Relaxed structures: RbMgCrF6

In RbMgCrF6, every Mg atom was replaced by Co or Zn. Each began in the structure of RbMgCrF6, and the atoms and the lattice relaxed within its symmetry.

RbMgCrF6 (P312), spin-polarized, relaxed in PBEsol (VASP):
{"group": "P312", "cell": {"a": 5.225, "c": 6.047}, "sites": [["Cr", "1f", "2/3", "1/3", 0.5], ["F", "6l", 0.3817, 0.0118, 0.3238], ["Mg", "1d", "1/3", "2/3", 0.5], ["Rb", "1a", 0, 0, 0]]}

RbCoCrF6 (P312), spin-polarized, relaxed in r2SCAN (VASP):
{"group": "P312", "cell": {"a": 5.274, "c": 6.087}, "sites": [["Co", "1d", "1/3", "2/3", 0.5], ["Cr", "1f", "2/3", "1/3", 0.5], ["F", "6l", 0.382, 0.0166, 0.3232], ["Rb", "1a", 0, 0, 0]]}

RbZnCrF6 (P312), spin-polarized, relaxed in r2SCAN (VASP):
{"group": "P312", "cell": {"a": 5.287, "c": 6.076}, "sites": [["Cr", "1f", "2/3", "1/3", 0.5], ["F", "6l", 0.3837, 0.0171, 0.3226], ["Rb", "1a", 0, 0, 0], ["Zn", "1d", "1/3", "2/3", 0.5]]}
